Hf3CdHg2Ga6 (C2/m)

This crystal was built from HfZnGa2 (P4/mmm) by replacing Zn by Hg, then replacing 33.3% of the Hg by Cd in an ordered pattern.

Method
Structure relaxed by r2SCAN in the program VASP. Relaxed separately: PBEsol (GPAW) and the machine-learned potential MACE-MPA-0.

Computing times, on virtual CPUs of a shared Intel Xeon server
Method | k-points | One run
r2SCAN (VASP) | 6×6×5 | not given
r2SCAN (GPAW) | 6×6×5 | 5.3 min on 8 CPUs
PBEsol (GPAW) | 6×6×5 | 2.1 min on 8 CPUs
MVS (VASP) | 6×6×5 | not given
MACE-MPA-0 | n/a | under 1 s on 1 CPU
One run is the wall time to compute the 12-atom cell from scratch, at fixed geometry with those k-points, plus any analysis of its bands, orbitals and charges, which differs between methods.

The density of states is a broadened average over interpolated bands, and can be 20% or more from the value at the Fermi level itself. The k-mesh alone can make changes of about 3% in the density of states, so its trend here is hardly resolved.

Structure
The crystal is monoclinic (C2/m). Its primitive cell in fractional coordinates:
a, b, c = 5.841, 5.841, 7.204 Å; α, β, γ = 92.8°, 92.8°, 61.85°
Cd 0.1667 0.1667 0.6667
Hg 0.4995 0.4995 0.0022
Hg 0.8338 0.8338 0.3312
Ga 0.0003 0.4985 0.9978
Ga 0.333 0.8349 0.3356
Ga 0.6667 0.1667 0.6667
Ga 0.4985 0.0003 0.9978
Ga 0.8349 0.333 0.3356
Ga 0.1667 0.6667 0.6667
Hf 0.0001 0.0001 0.0007
Hf 0.3332 0.3332 0.3327
Hf 0.6667 0.6667 0.6667

Stability
At 0 K, MACE-MPA-0 finds no imaginary vibration in a supercell of 48 atoms.

Properties
Method | Formation energy (eV/atom) | Volume per atom (Å³) | Bulk modulus (GPa) | Density of states within 0.4 eV of E_F (states/eV per atom)
r2SCAN | −0.247 | 18.03 | n/a | 0.31
PBEsol | −0.324 | 17.80 | n/a | 0.33
MACE-MPA-0 | −0.244 | 18.42 | 98 | n/a

It has no band gap in r2SCAN, and the states at the Fermi level are mainly Hf d and Ga p.